Monoclinic Bi3SbO4F4 from first principles

Bi3SbO4F4 was modelled from AsOF (P1) by replacing 25% of the As by Sb in an ordered pattern, then replacing As by Bi.

How was it computed?
We optimised the atoms and lattice with plane-wave rVV10 in the DFT code, keeping the symmetry. For comparison we relaxed it with the hybrid HSE06+D3(BJ) and the machine-learned potential SevenNet-0+D3(BJ).

Computing times, on virtual CPUs of a shared AMD EPYC server
Method | k-points | One run
rVV10 | 4×4×4 | 53 s on 1 CPU
RS-DDH | 2×2×2 | 36 s on 1 CPU
HSE06+D3(BJ) | 3×3×3 | 82 s on 1 CPU
SevenNet-0+D3(BJ) | n/a | under 1 s on 1 CPU
One run is the wall time to compute the 12-atom cell from scratch, at fixed geometry with those k-points, plus any analysis of its bands, orbitals and charges, which differs between methods. One run of RS-DDH leaves out the run for its permittivity. Semilocal runs correct the energies, forces and stresses of HSE06+D3(BJ) for a coarse k-mesh, and a single run's time leaves them out.

The cell's proportions changed by 35% as it relaxed. Spin-orbit coupling is left out of the properties listed below, though the crystal holds Bi and Sb. HSE06+D3(BJ): In tests on layered crystals, this functional made a layer's own lattice about 1% too small, and put the layers about 3% too close. The HSE06+D3(BJ) k-mesh is coarse, which can put its gap about 0.05 eV off. The geometry comes from the rVV10 functional, which tends to make lattice constants too large, by up to about 3%.

What does the calculation predict?
Property | rVV10 | HSE06+D3(BJ) | SevenNet-0+D3(BJ)
Band gap (eV) | 2.97 | 4.36 | n/a
Formation energy (eV/atom) | −1.960 | −1.810 | −1.907
Volume per atom (Å³) | 15.19 | 14.41 | 14.51
Bulk modulus (GPa) | 45 | 49 | 49

In rVV10 the gap is direct. r2SCAN+D3(BJ) in a DFT program has no result, as it relaxes the crystal to another structure.

What is known of its stability?
At 0 K, rVV10 finds no imaginary vibration at the zone centre.

Where are the atoms?
The crystal is monoclinic (Cm). Its primitive cell in POSCAR format:
Bi3SbO4F4
1.0
-3.7183 3.9146 0.0675
-3.8591 -3.7742 0.1318
3.9528 -0.0806 6.1501
O F Sb Bi
4 4 1 3
Direct
0.9919 0.8324 0.1813
0.4793 0.3197 0.1813
0.9921 0.3154 0.1772
0.4787 0.83 0.1784
0.5522 0.8285 0.8136
0.1155 0.3918 0.8136
0.9346 0.706 0.5103
0.4507 0.2262 0.5466
0.1403 0.9922 0.0022
0.5998 0.4874 0.9569
0.3272 0.6872 0.3943
0.8375 0.1975 0.3943